Relaxed structures: Ga4Sn3Pb

Hydrostatic pressure was applied to Ga4Sn3Pb. The atoms and the lattice relaxed at each pressure.

Ga4Sn3Pb (I-42m), at 0.5 GPa, relaxed in PBEsol:
{"group": "I-42m", "cell": {"a": 7.738, "c": 6.143}, "sites": [["Ga", "8i", 0.2423, 0.2423, 0.8562], ["Pb", "2b", 0, 0, 0.5], ["Sn", "2a", 0, 0, 0], ["Sn", "4d", 0, 0.5, 0.25]]}

Ga4Sn3Pb (I-42m), at 1 GPa, relaxed in PBEsol:
{"group": "I-42m", "cell": {"a": 7.716, "c": 6.124}, "sites": [["Ga", "8i", 0.2425, 0.2425, 0.8565], ["Pb", "2b", 0, 0, 0.5], ["Sn", "2a", 0, 0, 0], ["Sn", "4d", 0, 0.5, 0.25]]}

Ga4Sn3Pb (I-42m), at 1.5 GPa, relaxed in PBEsol:
{"group": "I-42m", "cell": {"a": 7.694, "c": 6.106}, "sites": [["Ga", "8i", 0.2427, 0.2427, 0.8568], ["Pb", "2b", 0, 0, 0.5], ["Sn", "2a", 0, 0, 0], ["Sn", "4d", 0, 0.5, 0.25]]}
